Relaxed structures: Au8CuIn2

Films of Au8CuIn2 with (001) faces were cut to different thicknesses. Each has the bulk's composition, and bare surfaces. Indices refer to the conventional cell of the ordered crystal (Immm). The in-plane lattice was held at the bulk's, and all atoms relaxed.

Au8CuIn2 (Immm), relaxed in PBEsol:
{"group": "Immm", "cell": {"a": 3.868, "b": 8.489, "c": 12.027}, "sites": [["Au", "4h", 0, 0.2713, 0.5], ["Au", "4j", 0, 0.5, 0.3269], ["Au", "8l", 0, 0.2513, 0.1633], ["Cu", "2a", 0, 0, 0], ["In", "4i", 0, 0, 0.3615]]}

The (001) surface of Au8CuIn2 (Immm), 5.9 Å film, relaxed in r2SCAN:
11
Lattice="8.4912 0 0 0 3.9155 0 0 0 17.1172" pbc="T T F"
In 0 0 6.576
Au 2.12 1.958 6.599
Au 6.372 1.958 6.599
Au 4.246 0 6.692
Au 2.058 0 8.559
Au 6.433 0 8.559
Cu 4.246 1.958 8.559
Au 4.246 0 10.425
In 0 0 10.541
Au 2.12 1.958 10.518
Au 6.372 1.958 10.518

The (001) surface of Au8CuIn2 (Immm), 5.9 Å film, relaxed in PBEsol:
11
Lattice="8.4902 0 0 0 3.8674 0 0 0 17.1172" pbc="T T F"
In 0 0 6.615
Au 2.142 1.934 6.614
Au 6.348 1.934 6.614
Au 4.245 0 6.689
Au 2.091 0 8.559
Au 6.399 0 8.559
Cu 4.245 1.934 8.559
Au 4.245 0 10.428
In 0 0 10.502
Au 2.142 1.934 10.504
Au 6.348 1.934 10.504

The (001) surface of Au8CuIn2 (Immm), 11.8 Å film, relaxed in r2SCAN:
22
Lattice="8.4912 0 0 0 3.9155 0 0 0 23.0061" pbc="T T F"
In 0 0 6.484
Au 2.091 1.958 6.508
Au 6.4 1.958 6.508
Au 4.246 0 6.598
Au 2.142 0 8.466
Au 6.349 0 8.466
Cu 4.246 1.958 8.487
In 0 0 10.251
Au 2.131 1.958 10.441
Au 6.36 1.958 10.441
Au 4.246 0 10.487
Au 0 1.958 12.519
Au 2.115 0 12.565
Au 6.376 0 12.565
In 4.246 1.958 12.755
Cu 0 0 14.519
Au 2.104 1.958 14.54
Au 6.387 1.958 14.54
Au 0 1.958 16.408
Au 2.155 0 16.498
Au 6.336 0 16.498
In 4.246 1.958 16.522

The (001) surface of Au8CuIn2 (Immm), 11.8 Å film, relaxed in PBEsol:
22
Lattice="8.4902 0 0 0 3.8674 0 0 0 23.0061" pbc="T T F"
In 0 0 6.563
Au 4.245 0 6.617
Au 2.118 1.934 6.554
Au 6.372 1.934 6.554
Au 2.173 0 8.499
Au 6.317 0 8.499
Cu 4.245 1.934 8.518
In 0 0 10.24
Au 4.245 0 10.509
Au 2.137 1.934 10.463
Au 6.353 1.934 10.463
Au 2.108 0 12.543
Au 6.382 0 12.543
Au 0 1.934 12.498
In 4.245 1.934 12.766
Cu 0 0 14.488
Au 2.072 1.934 14.507
Au 6.418 1.934 14.507
Au 0 1.934 16.39
In 4.245 1.934 16.443
Au 2.127 0 16.452
Au 6.363 0 16.452

The (001) surface of Au8CuIn2 (Immm), 17.7 Å film, relaxed in r2SCAN:
33
Lattice="8.4912 0 0 0 3.9155 0 0 0 28.895" pbc="T T F"
In 0 0 6.375
Au 2.089 1.958 6.414
Au 6.402 1.958 6.414
Au 4.246 0 6.501
Au 2.133 0 8.369
Au 6.359 0 8.369
Cu 4.246 1.958 8.385
In 0 0 10.143
Au 4.246 0 10.372
Au 2.145 1.958 10.354
Au 6.346 1.958 10.354
Au 0 1.958 12.353
Au 2.153 0 12.469
Au 6.338 0 12.469
In 4.246 1.958 12.716
Cu 0 0 14.447
Au 1.967 1.958 14.447
Au 6.524 1.958 14.447
In 4.246 1.958 16.179
Au 2.153 0 16.426
Au 6.338 0 16.426
Au 0 1.958 16.542
Au 4.246 0 18.523
Au 2.145 1.958 18.541
Au 6.346 1.958 18.541
In 0 0 18.752
Au 2.133 0 20.526
Au 6.359 0 20.526
Cu 4.246 1.958 20.51
Au 4.246 0 22.394
In 0 0 22.52
Au 2.089 1.958 22.481
Au 6.402 1.958 22.481

The (001) surface of Au8CuIn2 (Immm), 17.7 Å film, relaxed in PBEsol:
33
Lattice="8.4902 0 0 0 3.8674 0 0 0 28.895" pbc="T T F"
In 0 0 6.517
Au 2.113 1.934 6.515
Au 6.377 1.934 6.515
Au 4.245 0 6.573
Au 2.169 0 8.454
Au 6.321 0 8.454
Cu 4.245 1.934 8.46
In 0 0 10.177
Au 4.245 0 10.449
Au 2.147 1.934 10.42
Au 6.343 1.934 10.42
Au 0 1.934 12.385
Au 2.132 0 12.489
Au 6.358 0 12.489
In 4.245 1.934 12.741
Cu 0 0 14.447
Au 1.971 1.934 14.447
Au 6.519 1.934 14.447
In 4.245 1.934 16.154
Au 2.132 0 16.406
Au 6.358 0 16.406
Au 0 1.934 16.51
Au 4.245 0 18.446
Au 2.147 1.934 18.475
Au 6.343 1.934 18.475
In 0 0 18.718
Au 2.169 0 20.441
Au 6.321 0 20.441
Cu 4.245 1.934 20.435
Au 4.245 0 22.322
In 0 0 22.378
Au 2.113 1.934 22.38
Au 6.377 1.934 22.38
